Relaxed structures: TiAl3

One point defect at a time was put into TiAl3: Ti-on-Al antisite (next to 7 Al and 5 Ti); Al vacancy (next to 12 Al); Ti vacancy. The perfect cell has 24 atoms. Its lattice was held, and the atoms relaxed.

TiAl3 (C2/m), relaxed in r2SCAN (VASP):
{"group": "C2/m", "cell": {"a": 9.542, "b": 2.85, "c": 9.605, "beta": 96.65}, "sites": [["Al", "4i", 0.1176, 0.5, 0.6881], ["Al", "4i", 0.1233, 0, 0.9404], ["Al", "4i", 0.1358, 0.5, 0.1916], ["Ti", "4i", 0.1292, 0, 0.4405]]}

A neutral Ti-on-Al antisite (next to 7 Al and 5 Ti) in TiAl3 (C2/m), 24-atom cell, relaxed in r2SCAN (VASP):
24
Lattice="4.7687 -4.2755 0.1532 -4.7687 -4.2755 -0.1532 1.4188 0 -9.5001" pbc="T T T"
Al 0.162 -5.681 -8.962
Al 0.162 -2.87 -8.962
Al 4.926 -4.275 -8.796
Al 2.381 -7.112 -7.681
Al 2.344 -4.275 -7.663
Al 2.381 -1.439 -7.681
Al -0.144 -7.126 -6.553
Ti -0.321 -4.275 -6.608
Al -0.144 -1.425 -6.553
Ti -2.779 -4.275 -5.394
Ti 2.059 -5.729 -5.293
Ti 2.059 -2.822 -5.293
Ti -0.541 -5.714 -4.217
Ti -0.541 -2.837 -4.217
Ti 4.186 -4.275 -4.027
Al 1.61 -7.109 -2.921
Al 1.605 -4.275 -2.942
Al 1.61 -1.442 -2.921
Al -1.012 -4.275 -1.862
Al -0.997 -7.12 -1.834
Al -0.997 -1.431 -1.834
Al -3.514 -4.275 -0.704
Al 1.264 -5.692 -0.54
Al 1.264 -2.859 -0.54

A neutral Ti-on-Al antisite (next to 7 Al and 5 Ti) in TiAl3 (C2/m), 24-atom cell, relaxed in PBEsol (VASP):
24
Lattice="4.7672 -4.2751 0.1585 -4.7672 -4.2751 -0.1585 1.4077 0 -9.4959" pbc="T T T"
Al 0.155 -5.675 -8.952
Al 0.155 -2.876 -8.952
Al 4.917 -4.275 -8.784
Al 2.391 -7.116 -7.656
Al 2.391 -1.434 -7.656
Al 2.335 -4.275 -7.633
Ti -0.324 -4.275 -6.578
Al -0.133 -7.119 -6.534
Al -0.133 -1.432 -6.534
Ti -2.777 -4.275 -5.397
Ti 2.063 -5.731 -5.283
Ti 2.063 -2.819 -5.283
Ti -0.554 -5.713 -4.226
Ti -0.554 -2.838 -4.226
Ti 4.167 -4.275 -4.038
Al 1.584 -4.275 -2.964
Al 1.592 -7.109 -2.939
Al 1.592 -1.441 -2.939
Al -1.008 -7.121 -1.855
Al -1.022 -4.275 -1.878
Al -1.008 -1.429 -1.855
Al -3.52 -4.275 -0.715
Al 1.262 -5.693 -0.536
Al 1.262 -2.857 -0.536

A neutral Al vacancy (next to 12 Al) in TiAl3 (C2/m), 24-atom cell, relaxed in r2SCAN (VASP):
23
Lattice="4.7687 -4.2755 0.1532 -4.7687 -4.2755 -0.1532 1.4188 0 -9.5001" pbc="T T T"
Al 0.156 -5.725 -8.99
Al 0.156 -2.826 -8.99
Al 2.494 -4.275 -7.663
Al 2.475 -7.119 -7.64
Al 2.475 -1.432 -7.64
Al -0.142 -7.125 -6.58
Al -0.121 -4.275 -6.588
Al -0.142 -1.426 -6.58
Ti -2.757 -4.275 -5.456
Ti 2.018 -5.693 -5.263
Ti 2.018 -2.858 -5.263
Ti -0.605 -5.705 -4.232
Ti -0.605 -2.846 -4.232
Ti 4.151 -4.275 -4.07
Al 1.564 -7.13 -2.937
Al 1.558 -4.275 -2.912
Al 1.564 -1.421 -2.937
Al -1.077 -4.275 -1.867
Al -1.012 -7.126 -1.824
Al -1.012 -1.425 -1.824
Al -3.612 -4.275 -0.671
Al 1.275 -5.714 -0.513
Al 1.275 -2.837 -0.513

A neutral Al vacancy (next to 12 Al) in TiAl3 (C2/m), 24-atom cell, relaxed in PBEsol (VASP):
23
Lattice="4.7672 -4.2751 0.1585 -4.7672 -4.2751 -0.1585 1.4077 0 -9.4959" pbc="T T T"
Al 0.151 -5.738 -8.988
Al 0.151 -2.812 -8.988
Al 2.468 -7.124 -7.62
Al 2.526 -4.275 -7.637
Al 2.468 -1.426 -7.62
Al -0.128 -7.125 -6.561
Al -0.106 -4.275 -6.574
Al -0.128 -1.425 -6.561
Ti -2.745 -4.275 -5.446
Ti 2.025 -5.693 -5.256
Ti 2.025 -2.857 -5.256
Ti -0.623 -5.703 -4.239
Ti -0.623 -2.847 -4.239
Ti 4.13 -4.275 -4.074
Al 1.541 -7.127 -2.952
Al 1.541 -1.424 -2.952
Al 1.529 -4.275 -2.932
Al -1.102 -4.275 -1.878
Al -1.024 -7.131 -1.844
Al -1.024 -1.419 -1.844
Al -3.647 -4.275 -0.671
Al 1.284 -5.705 -0.505
Al 1.284 -2.845 -0.505

A neutral Ti vacancy in TiAl3 (C2/m), 24-atom cell, relaxed in r2SCAN (VASP):
23
Lattice="4.7687 -4.2755 0.1532 -4.7687 -4.2755 -0.1532 1.4188 0 -9.5001" pbc="T T T"
Al 0.151 -5.712 -8.968
Al 0.151 -2.839 -8.968
Al 4.935 -4.275 -8.826
Al 2.422 -7.147 -7.63
Al 2.451 -4.275 -7.636
Al 2.422 -1.404 -7.63
Al -0.163 -4.275 -6.564
Al -0.159 -7.122 -6.545
Al -0.159 -1.429 -6.545
Ti -2.8 -4.275 -5.401
Ti 1.992 -5.704 -5.296
Ti 1.992 -2.847 -5.296
Ti -0.582 -5.687 -4.246
Ti -0.582 -2.864 -4.246
Al 1.581 -7.095 -2.927
Al 1.585 -4.275 -2.916
Al 1.581 -1.456 -2.927
Al -1 -7.117 -1.881
Al -0.999 -4.275 -1.857
Al -1 -1.434 -1.881
Al -3.5 -4.275 -0.706
Al 1.278 -5.692 -0.517
Al 1.278 -2.859 -0.517

A neutral Ti vacancy in TiAl3 (C2/m), 24-atom cell, relaxed in PBEsol (VASP):
23
Lattice="4.7672 -4.2751 0.1585 -4.7672 -4.2751 -0.1585 1.4077 0 -9.4959" pbc="T T T"
Al 0.144 -5.718 -8.968
Al 0.144 -2.832 -8.968
Al 4.927 -4.275 -8.819
Al 2.426 -7.144 -7.604
Al 2.459 -4.275 -7.607
Al 2.426 -1.407 -7.604
Al -0.145 -4.275 -6.556
Al -0.147 -7.132 -6.505
Al -0.147 -1.419 -6.505
Ti -2.774 -4.275 -5.4
Ti 1.994 -5.702 -5.28
Ti 1.994 -2.848 -5.28
Ti -0.596 -5.667 -4.254
Ti -0.596 -2.883 -4.254
Al 1.551 -7.097 -2.949
Al 1.556 -4.275 -2.927
Al 1.551 -1.453 -2.949
Al -1.02 -7.125 -1.92
Al -1.017 -4.275 -1.87
Al -1.02 -1.426 -1.92
Al -3.506 -4.275 -0.713
Al 1.273 -5.695 -0.514
Al 1.273 -2.856 -0.514
